Computed properties of CaAlGeH (P3m1)

The starting structure is a calculated one, made by putting other elements into a structure from the Materials Project or the Crystallography Open Database and relaxing it with the learned potential PET-OMat.

Structure relaxed by r2SCAN in the program VASP. Relaxed separately: the hybrid HSE06 (VASP).

Computing times, on virtual CPUs of a shared Intel Xeon server
Method | k-points | One run
r2SCAN (VASP) | 8×8×6 | not given
TASK (GPAW) | 8×8×6 | 33 s on 2 CPUs
r2SCAN+D3(BJ) (GPAW) | 8×8×6 | 68 s on 2 CPUs
PBE0 (VASP) | 4×4×3 | not given
HSE06 (VASP) | 4×4×3 | not given
RPA@r2SCAN (VASP) | n/a | not given
One run is the wall time to compute the 4-atom cell from scratch, at fixed geometry with those k-points, plus any analysis of its bands, orbitals and charges, which differs between methods. Semilocal runs correct the energies, forces and stresses of PBE0 (VASP) and HSE06 (VASP) for a coarse k-mesh, and a single run's time leaves them out. The RPA's time for a cell covers about twenty starts of its program, on the primitive cell and several k-meshes, which count as one run.

A mobility here is the drift mobility that phonons alone allow, with no impurities, defects or alloy disorder; a Hall mobility can be 0.6 to 2 times that. It is from the Boltzmann equation at the r2SCAN geometry, with bands fitted to a separate HSE06 run and spin–orbit coupling added. The phonons and couplings are PBEsol's, as the program for them takes no meta-GGA. The phonons are adjusted to match the speeds of sound and zone-centre vibrations of r2SCAN (VASP), and PBEsol's permittivity is lowered by a rule tuned to measured ones. In tests with r2SCAN the mobility was 0.7 to 1.2 times the highest measured one for the purest crystals (Si, Ge, GaAs and InP). Across 33 crystals this ratio was typically 1.3, as it was with PBEsol, and between 0.8 and 5 in four cases out of five. A change of under about 10% can be numerical. The HSE06 k-mesh is coarse, which can put its gap about 0.05 eV off.

Property | r2SCAN | HSE06
Band gap (eV) | 0.82 | 1.02
Formation energy (eV/atom) | −0.554 | −0.503
Volume per atom (Å³) | 17.73 | 17.81
Electron mobility at 300 K (mean over directions), in cm²/(V s) | 164 | n/a

In r2SCAN the gap is indirect; the valence edge is mainly Ge p and H s. PBE0 typically makes a semiconductor's gap 0.5 eV too wide. The hybrid PBE0 in the program VASP disagrees on the band gap, giving 1.73 eV. Local-orbital PBEsol in the program SIESTA disagrees on the band gap, giving 0.24 eV.

At 0 K, r2SCAN finds no imaginary vibration at the zone centre. The RPA's numerical error is about 5 meV per atom in a crystal with a clear gap and 15 in one without, or at times three times that, so it doesn't resolve smaller differences. In RPA@r2SCAN (VASP), at the r2SCAN geometry, this crystal's formation energy from the elements is −0.514 eV/atom.

The crystal is trigonal (P3m1). Its primitive cell in extended XYZ format, in Å:
4
Lattice="4.1457 0 0 -2.0729 3.5903 0 0 0 4.7645" pbc="T T T"
H 0 2.394 0.43
Al 0 2.394 2.151
Ca 0 0 4.74
Ge 2.073 1.197 2.716